W6Os7 (R-3m)

This crystal was modelled from W6Fe7 (R-3m) by replacing Fe by Os.

How was it computed?
We optimised the atoms and lattice with plane-wave PBEsol in our DFT code, keeping the symmetry. We then ran the hybrid HSE06 (our DFT code) on the result. For comparison we relaxed it with the machine-learned potential PET-OMat-S.

Computing times, on virtual CPUs of a shared AMD EPYC server
Method | k-points | One run
PBEsol (our DFT code) | 8×8×8 | 72 s on 1 CPU
r2SCAN (our DFT code) | 8×8×8 | 70 s on 1 CPU
TASK (VASP) | 8×8×8 | not given
HSE06 (our DFT code) | 8×8×8 | 65 s on 16 CPUs
HSEsol (our DFT code) | 8×8×8 | 55 s on 16 CPUs
PET-OMat-S | n/a | under 1 s on 1 CPU
One run is the wall time to compute the 13-atom cell from scratch, at fixed geometry with those k-points, plus any analysis of its bands, orbitals and charges, which differs between methods.

A machine-learned potential finds that this structure, once disturbed, distorts and gains at least 11 meV per atom. HSE06 tends to make a metal's bands too wide and its moments too large, so a GGA is often nearer to measurement. The density of states is a broadened average over interpolated bands, and can be 20% or more from the value at the Fermi level itself.

What does the calculation predict?
Property | PBEsol | HSE06 | PET-OMat-S
Formation energy (eV/atom) | 0.207 | n/a | 0.196
Volume per atom (Å³) | 15.17 | n/a | 15.65
Bulk modulus (GPa) | n/a | n/a | 323
Density of states within 0.4 eV of E_F (states/eV per atom) | 0.83 | 0.64 | n/a
Highest phonon at Γ (cm⁻¹) | 272 | n/a | 270

It has no band gap in PBEsol, and the states at the Fermi level are mainly Os d and W d. It has none in HSE06 or HSEsol either.

What is known of its stability?
At 0 K, PBEsol finds it unstable, with imaginary vibration at the zone centre (down to 62i cm⁻¹). In PBEsol it is unstable against its elements.

Where are the atoms?
data_W6Os7
_symmetry_space_group_name_H-M 'R-3m'
_symmetry_Int_Tables_number 166
_cell_length_a 5.062
_cell_length_b 5.062
_cell_length_c 26.657
_cell_angle_alpha 90
_cell_angle_beta 90
_cell_angle_gamma 120
loop_
_atom_site_label
_atom_site_fract_x
_atom_site_fract_y
_atom_site_fract_z
Os1 0 0 0
Os2 0.3406 0.1703 0.0785
W1 0 0 0.164
W2 0 0 0.3499
W3 0 0 0.4527